Trigonal Ta2Co3Ni from first principles

Ta2Co3Ni was derived from TaCo2 (Fd-3m) by replacing 25% of the Co by Ni in an ordered pattern.

Structure relaxed by r2SCAN in our DFT code. Also run on that structure: PBEsol+SOC (VASP). Relaxed separately: the hybrid HSE06 (our DFT code) and PBEsol (our DFT code).

Computing times, on virtual CPUs of a shared AMD EPYC server
Method | k-points | One run
r2SCAN (our DFT code) | 10×10×10 | 50 s on 1 CPU
PBEsol (our DFT code) | 10×10×10 | 32 s on 1 CPU
PBEsol+SOC (VASP) | 10×10×10 | not given
mBEEF (VASP) | 10×10×10 | not given
HSE06 (our DFT code) | 8×8×8 | 43 s on 6 CPUs
One run is the wall time to compute the 6-atom cell from scratch, at fixed geometry with those k-points, plus any analysis of its bands, orbitals and charges, which differs between methods.

The properties listed below are for a state with no moment on Co or Ni. HSE06 tends to make a metal's bands too wide and its moments too large, so a GGA is often nearer to measurement. The density of states is a broadened average over interpolated bands, and can be 20% or more from the value at the Fermi level itself.

The crystal is trigonal (R-3m). Its primitive cell in extended XYZ format, in Å:
6
Lattice="-0.028 3.3239 3.3239 3.3239 -0.028 3.3239 3.3239 3.3239 -0.028" pbc="T T T"
Ni 0.827 0.827 0.827
Co 0.813 2.489 2.489
Co 2.489 2.489 0.813
Co 2.489 0.813 2.489
Ta 4.971 4.971 4.971
Ta 3.303 3.303 3.303

Property | Method and value
Formation energy (eV/atom) | r2SCAN gives −0.108, HSE06 gives 0.186, PBEsol gives −0.265
Volume per atom (Å³) | r2SCAN gives 12.40, HSE06 gives 12.38, PBEsol gives 12.26
Bulk modulus (GPa) | HSE06 gives 257, PBEsol gives 270
Density of states within 0.4 eV of E_F (states/eV per atom) | r2SCAN gives 1.24, HSE06 gives 0.60, PBEsol gives 1.34, PBEsol+SOC gives 1.36
Shear modulus (GPa) | HSE06 gives 123, PBEsol gives 136
Debye temperature from elasticity (K) | HSE06 gives 435, PBEsol gives 457

It has no band gap in r2SCAN, and the states at the Fermi level are mainly Co d and Ta d. It has none in HSE06 either. The force field EAM disagrees on the shear modulus, giving 71 GPa. The machine-learned potential SevenNet-l3i5 disagrees on the shear modulus, giving 80 GPa.

At 0 K, r2SCAN finds it unstable, with imaginary vibration at the zone centre (down to 80i cm⁻¹).